Relaxed structures: HfNb3CN2

In HfNb3CN2, every Nb atom was replaced by V, Zr or Ta. Each began in the structure of HfNb3CN2, and the atoms and the lattice relaxed within its symmetry.

HfNb3CN2 (Imm2), relaxed in PBEsol (Quantum ESPRESSO):
{"group": "Imm2", "cell": {"a": 4.413, "b": 4.437, "c": 8.753}, "sites": [["C", "2b", 0, 0.5, 0.7521], ["Hf", "2a", 0, 0, 0.7558], ["N", "2a", 0, 0, 0.9975], ["N", "2b", 0, 0.5, 0.2531], ["Nb", "2a", 0, 0, 0.2404], ["Nb", "2b", 0, 0.5, 0.5027], ["Nb", "2b", 0, 0.5, 0.9984]]}

HfV3CN2 (Imm2), relaxed in PBEsol (Quantum ESPRESSO):
{"group": "Imm2", "cell": {"a": 4.222, "b": 4.279, "c": 8.163}, "sites": [["C", "2b", 0, 0.5, 0.7527], ["Hf", "2a", 0, 0, 0.7521], ["N", "2a", 0, 0, 0.004], ["N", "2b", 0, 0.5, 0.2526], ["V", "2a", 0, 0, 0.238], ["V", "2b", 0, 0.5, 0.5019], ["V", "2b", 0, 0.5, 0.9987]]}

HfZr3CN2 (Imm2), relaxed in PBEsol (Quantum ESPRESSO):
{"group": "Imm2", "cell": {"a": 4.554, "b": 4.555, "c": 9.26}, "sites": [["C", "2b", 0, 0.5, 0.7493], ["Hf", "2a", 0, 0, 0.2357], ["N", "2a", 0, 0, 0.0025], ["N", "2b", 0, 0.5, 0.2491], ["Zr", "2a", 0, 0, 0.7643], ["Zr", "2b", 0, 0.5, 0.4991], ["Zr", "2b", 0, 0.5, 0]]}

HfTa3CN2 (Imm2), relaxed in PBEsol (Quantum ESPRESSO):
{"group": "Imm2", "cell": {"a": 4.419, "b": 4.435, "c": 8.653}, "sites": [["C", "2b", 0, 0.5, 0.75], ["Hf", "2a", 0, 0, 0.7506], ["N", "2a", 0, 0, 0.0003], ["N", "2b", 0, 0.5, 0.2502], ["Ta", "2a", 0, 0, 0.2507], ["Ta", "2b", 0, 0.5, 0.5011], ["Ta", "2b", 0, 0.5, 0.9971]]}

HfV3CN2 (Imm2), held on the lattice of HfNb3CN2, relaxed in r2SCAN (VASP):
{"group": "Imm2", "cell": {"a": 4.44, "b": 4.469, "c": 8.802}, "sites": [["C", "2b", 0, 0.5, 0.7527], ["Hf", "2a", 0, 0, 0.7642], ["N", "2a", 0, 0, 0.0021], ["N", "2b", 0, 0.5, 0.2524], ["V", "2a", 0, 0, 0.2212], ["V", "2b", 0, 0.5, 0.5097], ["V", "2b", 0, 0.5, 0.9978]]}

HfV3CN2 (Imm2), held on the lattice of HfNb3CN2, relaxed in PBEsol (Quantum ESPRESSO):
{"group": "Imm2", "cell": {"a": 4.413, "b": 4.437, "c": 8.753}, "sites": [["C", "2b", 0, 0.5, 0.7523], ["Hf", "2a", 0, 0, 0.7634], ["N", "2a", 0, 0, 0.003], ["N", "2b", 0, 0.5, 0.2526], ["V", "2a", 0, 0, 0.2221], ["V", "2b", 0, 0.5, 0.5083], ["V", "2b", 0, 0.5, 0.9983]]}
